Mg2Rh3In (Cmmm)

The starting structure is a calculated one from the Alexandria database (agm005725256).

The geometry is from r2SCAN (our DFT code, 500 eV cutoff) under symmetry constraints. Values from the hybrid HSE06 (our DFT code), PBEsol (our DFT code) and the machine-learned potential PET-OMat-S follow a separate relaxation.

Computing times, on virtual CPUs of a shared AMD EPYC server
Method | k-points | One run
r2SCAN (our DFT code) | 9×9×12 | 94 s on 1 CPU
PBEsol (our DFT code) | 9×9×12 | 56 s on 1 CPU
r2SCAN (our DFT code, second run) | 9×9×12 | 53 s on 1 CPU
MS0 (VASP) | 9×9×12 | not given
HSE12s (our DFT code) | 7×7×10 | 68 s on 6 CPUs
HSE06 (our DFT code) | 7×7×10 | 45 s on 6 CPUs
PET-OMat-S | n/a | under 1 s on 1 CPU
One run is the wall time to compute the 6-atom cell from scratch, at fixed geometry with those k-points, plus any analysis of its bands, orbitals and charges, which differs between methods.

HSE06 tends to make a metal's bands too wide and its moments too large, so a GGA is often nearer to measurement. The density of states is a broadened average over interpolated bands, and can be 20% or more from the value at the Fermi level itself.

Property | Method and value
Formation energy (eV/atom) | r2SCAN gives −0.547, HSE06 gives −0.694, PBEsol gives −0.463, PET-OMat-S gives −0.485
Volume per atom (Å³) | r2SCAN gives 15.33, HSE06 gives 15.25, PBEsol gives 15.17, PET-OMat-S gives 15.82
Bulk modulus (GPa) | HSE06 gives 144, PBEsol gives 145, PET-OMat-S gives 126
Density of states at E_F (states/eV per atom) | r2SCAN gives 0.37, HSE06 gives 0.31, PBEsol gives 0.40
Shear modulus (GPa) | HSE06 gives 77, PBEsol gives 75, PET-OMat-S gives 64
Debye temperature from elasticity (K) | HSE06 gives 401, PBEsol gives 395, PET-OMat-S gives 367
Highest phonon at Γ (cm⁻¹) | r2SCAN gives 309, HSE06 gives 309, PBEsol gives 311, PET-OMat-S gives 293

It has no band gap in r2SCAN, and the states at the Fermi level are mainly Rh d. It has none in HSE12s or HSE06 either.

At 0 K, r2SCAN finds no imaginary vibration at the zone centre.

Orthorhombic, Cmmm (No. 65), with a = 4.417 Å, b = 13.249 Å, c = 3.145 Å
Mg 4i (0, 0.3321, 0)
Rh 2c (0, 1/2, 1/2), 4j (0, 0.1681, 1/2)
In 2a (0, 0, 0)